Relaxed structures: SnGe

In SnGe, every Sn atom was replaced by Si, Ti or Ta. Each began in the structure of SnGe, and the atoms and the lattice relaxed within its symmetry.

SnGe (P-6m2), relaxed in r2SCAN (our DFT code):
{"group": "P-6m2", "cell": {"a": 4.324, "c": 14.217}, "sites": [["Ge", "2g", 0, 0, 0.3365], ["Ge", "2h", "1/3", "2/3", 0.0874], ["Sn", "2g", 0, 0, 0.1503], ["Sn", "2i", "2/3", "1/3", 0.3994]]}

SnGe (P-6m2), relaxed in PBEsol (our DFT code):
{"group": "P-6m2", "cell": {"a": 4.315, "c": 14.172}, "sites": [["Ge", "2g", 0, 0, 0.3367], ["Ge", "2h", "1/3", "2/3", 0.0876], ["Sn", "2g", 0, 0, 0.1504], ["Sn", "2i", "2/3", "1/3", 0.3995]]}

SnGe (P-6m2), relaxed in MS-B86bl (VASP):
{"group": "P-6m2", "cell": {"a": 4.356, "c": 14.25}, "sites": [["Ge", "2g", 0, 0, 0.3376], ["Ge", "2h", "1/3", "2/3", 0.0878], ["Sn", "2g", 0, 0, 0.1506], ["Sn", "2i", "2/3", "1/3", 0.3996]]}

SnGe (P-6m2), relaxed in HISS (our DFT code):
{"group": "P-6m2", "cell": {"a": 4.291, "c": 14.107}, "sites": [["Ge", "2g", 0, 0, 0.3368], ["Ge", "2h", "1/3", "2/3", 0.0875], ["Sn", "2g", 0, 0, 0.1505], ["Sn", "2i", "2/3", "1/3", 0.3996]]}

SnGe (P-6m2), relaxed in HSE06 (our DFT code):
{"group": "P-6m2", "cell": {"a": 4.324, "c": 14.213}, "sites": [["Ge", "2g", 0, 0, 0.3368], ["Ge", "2h", "1/3", "2/3", 0.0875], ["Sn", "2g", 0, 0, 0.1505], ["Sn", "2i", "2/3", "1/3", 0.3996]]}

SnGe (P-6m2), relaxed in LDA (CP2K):
{"group": "P-6m2", "cell": {"a": 4.246, "c": 13.943}, "sites": [["Ge", "2g", 0, 0, 0.337], ["Ge", "2h", "1/3", "2/3", 0.0878], ["Sn", "2g", 0, 0, 0.1506], ["Sn", "2i", "2/3", "1/3", 0.3999]]}

SiGe (P-6m2), relaxed in r2SCAN (our DFT code):
{"group": "P-6m2", "cell": {"a": 3.913, "c": 12.852}, "sites": [["Ge", "2g", 0, 0, 0.3447], ["Ge", "2h", "1/3", "2/3", 0.0962], ["Si", "2g", 0, 0, 0.1583], ["Si", "2i", "2/3", "1/3", 0.4078]]}

SiGe (P-6m2), relaxed in MS-B86bl (VASP):
{"group": "P-6m2", "cell": {"a": 3.928, "c": 12.88}, "sites": [["Ge", "2g", 0, 0, 0.3451], ["Ge", "2h", "1/3", "2/3", 0.0963], ["Si", "2g", 0, 0, 0.1583], ["Si", "2i", "2/3", "1/3", 0.4079]]}

SiGe (P-6m2), relaxed in LDA (CP2K):
{"group": "P-6m2", "cell": {"a": 3.868, "c": 12.7}, "sites": [["Ge", "2g", 0, 0, 0.3446], ["Ge", "2h", "1/3", "2/3", 0.096], ["Si", "2g", 0, 0, 0.1581], ["Si", "2i", "2/3", "1/3", 0.4077]]}

TiGe (P-6m2), spin-polarized, unstable to distortion according to a learned potential, relaxed in r2SCAN (our DFT code):
{"group": "P-6m2", "cell": {"a": 4.399, "c": 10.266}, "sites": [["Ge", "2g", 0, 0, 0.3866], ["Ge", "2h", "1/3", "2/3", 0.1329], ["Ti", "2g", 0, 0, 0.1513], ["Ti", "2i", "2/3", "1/3", 0.283]]}

TiGe (P-6m2), spin-polarized, unstable to distortion according to a learned potential, relaxed in PBEsol (our DFT code):
{"group": "P-6m2", "cell": {"a": 4.357, "c": 10.137}, "sites": [["Ge", "2g", 0, 0, 0.3852], ["Ge", "2h", "1/3", "2/3", 0.139], ["Ti", "2g", 0, 0, 0.1476], ["Ti", "2i", "2/3", "1/3", 0.2817]]}

TiGe (P-6m2), spin-polarized, unstable to distortion according to a learned potential, relaxed in MS-B86bl (VASP):
{"group": "P-6m2", "cell": {"a": 4.413, "c": 10.28}, "sites": [["Ge", "2g", 0, 0, 0.3861], ["Ge", "2h", "1/3", "2/3", 0.1309], ["Ti", "2g", 0, 0, 0.1498], ["Ti", "2i", "2/3", "1/3", 0.2809]]}

TiGe (P-6m2), spin-polarized, unstable to distortion according to a learned potential, relaxed in HISS (our DFT code):
{"group": "P-6m2", "cell": {"a": 4.439, "c": 10.215}, "sites": [["Ge", "2g", 0, 0, 0.3863], ["Ge", "2h", "1/3", "2/3", 0.1355], ["Ti", "2g", 0, 0, 0.1523], ["Ti", "2i", "2/3", "1/3", 0.2808]]}

TiGe (P-6m2), spin-polarized, unstable to distortion according to a learned potential, relaxed in HSE06 (our DFT code):
{"group": "P-6m2", "cell": {"a": 4.415, "c": 10.27}, "sites": [["Ge", "2g", 0, 0, 0.3859], ["Ge", "2h", "1/3", "2/3", 0.1337], ["Ti", "2g", 0, 0, 0.1531], ["Ti", "2i", "2/3", "1/3", 0.2796]]}

TiGe (P-6m2), spin-polarized, unstable to distortion according to a learned potential, relaxed in LDA (CP2K):
{"group": "P-6m2", "cell": {"a": 4.309, "c": 10.016}, "sites": [["Ge", "2g", 0, 0, 0.3856], ["Ge", "2h", "1/3", "2/3", 0.1387], ["Ti", "2g", 0, 0, 0.1475], ["Ti", "2i", "2/3", "1/3", 0.2826]]}

TiGe (P-6m2), held on the lattice of SnGe, spin-polarized, relaxed in r2SCAN (our DFT code):
{"group": "P-6m2", "cell": {"a": 4.328, "c": 14.206}, "sites": [["Ge", "2g", 0, 0, 0.2783], ["Ge", "2h", "1/3", "2/3", 0.1024], ["Ti", "2g", 0, 0, 0.1048], ["Ti", "2i", "2/3", "1/3", 0.2131]]}

TiGe (P-6m2), held on the lattice of SnGe, spin-polarized, relaxed in PBEsol (our DFT code):
{"group": "P-6m2", "cell": {"a": 4.322, "c": 14.139}, "sites": [["Ge", "2g", 0, 0, 0.2763], ["Ge", "2h", "1/3", "2/3", 0.1086], ["Ti", "2g", 0, 0, 0.102], ["Ti", "2i", "2/3", "1/3", 0.2092]]}

TiGe (P-6m2), held on the lattice of SnGe, spin-polarized, relaxed in MS-B86bl (VASP):
{"group": "P-6m2", "cell": {"a": 4.361, "c": 14.219}, "sites": [["Ge", "2g", 0, 0, 0.2778], ["Ge", "2h", "1/3", "2/3", 0.1005], ["Ti", "2g", 0, 0, 0.1041], ["Ti", "2i", "2/3", "1/3", 0.2109]]}

TiGe (P-6m2), held on the lattice of SnGe, spin-polarized, relaxed in HSE06 (our DFT code):
{"group": "P-6m2", "cell": {"a": 4.326, "c": 14.211}, "sites": [["Ge", "2g", 0, 0, 0.2771], ["Ge", "2h", "1/3", "2/3", 0.1017], ["Ti", "2g", 0, 0, 0.105], ["Ti", "2i", "2/3", "1/3", 0.2101]]}

TiGe (P-6m2), held on the lattice of SnGe, spin-polarized, relaxed in LDA (CP2K):
{"group": "P-6m2", "cell": {"a": 4.252, "c": 13.923}, "sites": [["Ge", "2g", 0, 0, 0.2787], ["Ge", "2h", "1/3", "2/3", 0.1081], ["Ti", "2g", 0, 0, 0.1023], ["Ti", "2i", "2/3", "1/3", 0.212]]}
